Relaxed structures: La2InSi2

In La2InSi2, every In atom was replaced by Al or Ga. Each began in the structure of La2InSi2, and the atoms and the lattice relaxed within its symmetry.

La2InSi2 (Immm), relaxed in r2SCAN+D3(BJ) (our DFT code):
{"group": "Immm", "cell": {"a": 4.406, "b": 6.064, "c": 9.312}, "sites": [["In", "2b", 0, 0.5, 0.5], ["La", "4i", 0, 0, 0.2884], ["Si", "4g", 0, 0.3057, 0]]}

La2InSi2 (Immm), relaxed in LDA (CP2K):
{"group": "Immm", "cell": {"a": 4.336, "b": 5.997, "c": 9.209}, "sites": [["In", "2b", 0, 0.5, 0.5], ["La", "4i", 0, 0, 0.2876], ["Si", "4g", 0, 0.3043, 0]]}

La2AlSi2 (Immm), relaxed in r2SCAN+D3(BJ) (our DFT code):
{"group": "Immm", "cell": {"a": 4.228, "b": 5.764, "c": 9.505}, "sites": [["Al", "2b", 0, 0.5, 0.5], ["La", "4i", 0, 0, 0.2901], ["Si", "4g", 0, 0.29, 0]]}

La2AlSi2 (Immm), relaxed in LDA (CP2K):
{"group": "Immm", "cell": {"a": 4.174, "b": 5.729, "c": 9.399}, "sites": [["Al", "2b", 0, 0.5, 0.5], ["La", "4i", 0, 0, 0.2896], ["Si", "4g", 0, 0.2902, 0]]}

La2GaSi2 (Immm), relaxed in PBEsol (our DFT code):
{"group": "Immm", "cell": {"a": 4.202, "b": 5.811, "c": 9.275}, "sites": [["Ga", "2b", 0, 0.5, 0.5], ["La", "4i", 0, 0, 0.2873], ["Si", "4g", 0, 0.2933, 0]]}

La2GaSi2 (Immm), relaxed in r2SCAN+D3(BJ) (our DFT code):
{"group": "Immm", "cell": {"a": 4.255, "b": 5.867, "c": 9.313}, "sites": [["Ga", "2b", 0, 0.5, 0.5], ["La", "4i", 0, 0, 0.2871], ["Si", "4g", 0, 0.296, 0]]}

La2GaSi2 (Immm), relaxed in LDA (CP2K):
{"group": "Immm", "cell": {"a": 4.181, "b": 5.822, "c": 9.237}, "sites": [["Ga", "2b", 0, 0.5, 0.5], ["La", "4i", 0, 0, 0.2861], ["Si", "4g", 0, 0.2951, 0]]}

La2AlSi2 (Immm), held on the lattice of La2InSi2, relaxed in r2SCAN+D3(BJ) (our DFT code):
{"group": "Immm", "cell": {"a": 4.405, "b": 6.065, "c": 9.312}, "sites": [["Al", "2b", 0, 0.5, 0.5], ["La", "4i", 0, 0, 0.2886], ["Si", "4g", 0, 0.2954, 0]]}

La2AlSi2 (Immm), held on the lattice of La2InSi2, relaxed in LDA (CP2K):
{"group": "Immm", "cell": {"a": 4.334, "b": 5.999, "c": 9.21}, "sites": [["Al", "2b", 0, 0.5, 0.5], ["La", "4i", 0, 0, 0.288], ["Si", "4g", 0, 0.2952, 0]]}
